Relaxed structures: CoNi3Si8

In CoNi3Si8, every Ni atom was replaced by Ti or Ru. Each began in the structure of CoNi3Si8, and the atoms and the lattice relaxed within its symmetry.

CoRu3Si8 (Pm-3m), unstable to distortion according to a learned potential, relaxed in PBE (VASP):
{"group": "Pm-3m", "cell": {"a": 5.598}, "sites": [["Co", "1a", 0, 0, 0], ["Ru", "3c", 0, 0.5, 0.5], ["Si", "8g", 0.237, 0.237, 0.237]]}

Ti3CoSi8 (Pm-3m), held on the lattice of CoNi3Si8, relaxed in PBE (VASP):
{"group": "Pm-3m", "cell": {"a": 5.407}, "sites": [["Co", "1a", 0, 0, 0], ["Si", "8g", 0.2285, 0.2285, 0.2285], ["Ti", "3c", 0, 0.5, 0.5]]}
